Nb2Sn2Te3S3Se2 (Cm)

Nb2Sn2Te3S3Se2 was modelled from TaSnS3Se (Pm; itself made from SnS2 by substitution) by replacing Ta by Nb, then replacing 50% of the S by Te in an ordered pattern.

We optimised the atoms and lattice with plane-wave r2SCAN+rVV10 in VASP, keeping the symmetry. We then ran the hybrid HSE06 (VASP) and all-electron LDA (FLEUR) on the result. For comparison we relaxed it with rev-vdW-DF2 (VASP).

Computing times, on virtual CPUs of a shared AMD EPYC server
Method | k-points | One run
r2SCAN+rVV10 (VASP) | 5×5×5 | not given
rev-vdW-DF2 (VASP) | 5×5×5 | not given
LDA (FLEUR) | 5×5×5 | 53 min on 8 CPUs
MVS (VASP) | 5×5×5 | not given
HSE06 (VASP) | 6×6×6 | not given
One run is the wall time to compute the 12-atom cell from scratch, at fixed geometry with those k-points, plus any analysis of its bands, orbitals and charges, which differs between methods. HSE06 (VASP) takes its exact exchange from every second k-point along each axis.

The formation energy's elemental references include the S8 molecule. HSE06 tends to make a metal's bands too wide and its moments too large, so a GGA is often nearer to measurement. The density of states is a broadened average over interpolated bands, and can be 20% or more from the value at the Fermi level itself.

Property | Method and value
Formation energy (eV/atom) | r2SCAN+rVV10 gives −0.582, rev-vdW-DF2 gives −0.518
Volume per atom (Å³) | r2SCAN+rVV10 gives 26.75, rev-vdW-DF2 gives 26.11
Density of states within 0.4 eV of E_F (states/eV per atom) | r2SCAN+rVV10 gives 0.39, HSE06 gives 0.30, rev-vdW-DF2 gives 0.43, LDA gives 0.44

It has no band gap in r2SCAN+rVV10, and the states at the Fermi level are mainly Nb d and Te p. It has none in HSE06 either.

Its r2SCAN+rVV10 energy of mixing from NbSnS3Se and NbSnTe3Se in the Pm structure is +14 meV/atom.

The crystal is monoclinic (Cm). Its primitive cell in POSCAR format:
Nb2Sn2Te3S3Se2
1.0
-6.2849 -3.7109 0.0281
6.2849 -3.7109 -0.0281
-0.0284 3.7109 6.8808
Te S Se Sn Nb
3 3 2 2 2
Direct
0.2645 0.5457 0.8102
0.7701 0.0478 0.818
0.7517 0.4542 0.2059
0.2066 0.9884 0.1949
0.8135 0.0304 0.3426
0.3122 0.5291 0.3426
0.6946 0.4615 0.6492
0.1877 0.9546 0.6492
0.7583 0.738 0.0032
0.2652 0.2449 0.0032
0.2573 0.2419 0.4992
0.7183 0.7636 0.4818